Hexagonal CdGa2HfO6 from first principles

The starting structure is that of YScO3 (P6_3/mmc), with Y replaced by Ga and Sc replaced by equal parts of Cd and Hf in one ordered arrangement.

How was it computed?
We optimised the atoms and lattice with plane-wave r2SCAN in VASP, keeping the symmetry. For comparison we relaxed it with PBEsol (VASP).

Computing times, on virtual CPUs of a shared Intel Xeon server
Method | k-points | One run
r2SCAN (VASP) | 10×10×2 | 4.3 min on 1 CPU
PBEsol (VASP) | 10×10×2 | 1.7 min on 1 CPU
r2SCAN+rVV10 (VASP) | 10×10×2 | 5.8 min on 2 CPUs
mBEEF (VASP) | 10×10×2 | 2.6 min on 2 CPUs
HSE06 (VASP) | 16×16×4 | 3 h on 16 CPUs
One run is the wall time to compute the 10-atom cell from scratch, at fixed geometry with those k-points, plus any analysis of its bands, orbitals and charges, which differs between methods. HSE06 (VASP) takes its exact exchange from every second k-point along each axis.

A machine-learned potential finds that this structure, once disturbed, distorts and gains at least 331 meV per atom. Optical values are for the mean permittivity over polarisations, from direct transitions, broadened by 0.1 eV or more, and lack excitons, local fields and phonons. They have a k-mesh of their own (16×16×4), which can leave them a few per cent off. Free electrons have Gaussian fillings of 0.2 eV here, and an assumed damping of 0.1 eV. In tests on transparent crystals, the index at 589 nm was typically 11% too high in PBEsol and 6% too high in r2SCAN. In tests on known metals, the reflectance of orange or red light was typically 5 points off, but up to 30 in coloured ones such as copper and gold.

What does the calculation predict?
Property | Method and value
Formation energy (eV/atom) | r2SCAN gives −1.904, PBEsol gives −1.774
Volume per atom (Å³) | r2SCAN gives 12.73, PBEsol gives 12.66
Reflectance at 589 nm (%) | r2SCAN gives 10.9, PBEsol gives 14.3
Refractive index at 589 nm | r2SCAN gives 1.97, PBEsol gives 2.17

It has no band gap in r2SCAN, and the states at the Fermi level are mainly O p and Hf d. It has none in HSE06 either. M11-L in the program VASP has no result, as it failed a test of convergence.

What is known of its stability?
At 0 K, the machine-learned potential SevenNet-0 finds it unstable, with imaginary vibration at the zone centre (down to 208i cm⁻¹).

Where are the atoms?
The crystal is hexagonal (P-6m2). Its primitive cell in JSON:
{"lattice_angstrom": [[3.402, 0.0, 0.0], [-1.701, 2.9462, 0.0], [0.0, 0.0, 12.7021]], "species": ["O", "O", "O", "O", "O", "O", "Ga", "Ga", "Cd", "Hf"], "fractional": [[0.6667, 0.3333, 0.3409], [0.6667, 0.3333, 0.6591], [0.0, 0.0, 0.5], [0.0, 0.0, 0.0], [0.3333, 0.6667, 0.2001], [0.3333, 0.6667, 0.7999], [0.0, 0.0, 0.2476], [0.0, 0.0, 0.7524], [0.3333, 0.6667, 0.0], [0.6667, 0.3333, 0.5]]}